Computed properties of InCuSnBi (P3m1)

InCuSnBi was modelled from AuCuSnBi (P3m1; itself made from SnCu by substitution) by replacing Au by In.

Structure relaxed by PBE in the program VASP. Relaxed separately: the machine-learned potential PET-OMat-S, rSCAN (VASP) and PBEsol (GPAW).

Computing times, on virtual CPUs of a shared server
Method | k-points | One run
PBE (VASP) | 10×10×7 | not given
PBEsol (GPAW) | 10×10×7 | 1.8 min on 2 CPUs
rSCAN (VASP) | 10×10×7 | not given
PET-OMat-S | n/a | under 1 s on 1 CPU
One run is the wall time to compute the 4-atom cell from scratch, at fixed geometry with those k-points, plus any analysis of its bands, orbitals and charges, which differs between methods.

The density of states is a broadened average over interpolated bands, and can be 20% or more from the value at the Fermi level itself. The Fermi velocity is from interpolated bands, which at times puts it 10 to 20% too low.

Trigonal, P3m1 (No. 156), with a = 4.541 Å, c = 5.858 Å
Cu 1a (0, 0, 0.488)
Sn 1b (1/3, 2/3, 0.318)
In 1a (0, 0, 0.009)
Bi 1c (2/3, 1/3, 0.686)

Formation energy (eV/atom): PBE gives 0.077, PET-OMat-S gives 0.094
Volume per atom (Å³): PBE gives 26.15, PET-OMat-S gives 25.97, rSCAN gives 25.22, PBEsol gives 24.41
Bulk modulus (GPa): PET-OMat-S gives 39
Density of states at E_F (states/eV per atom): PBE gives 0.51, rSCAN gives 0.49, PBEsol gives 0.51
Mean Fermi velocity (10⁵ m/s): PBE gives 8.3, rSCAN gives 8.6, PBEsol gives 8.5

It has no band gap in PBE.

At 0 K, PET-OMat-S finds a vibration that is very soft or unstable. In PBE it is unstable against its elements.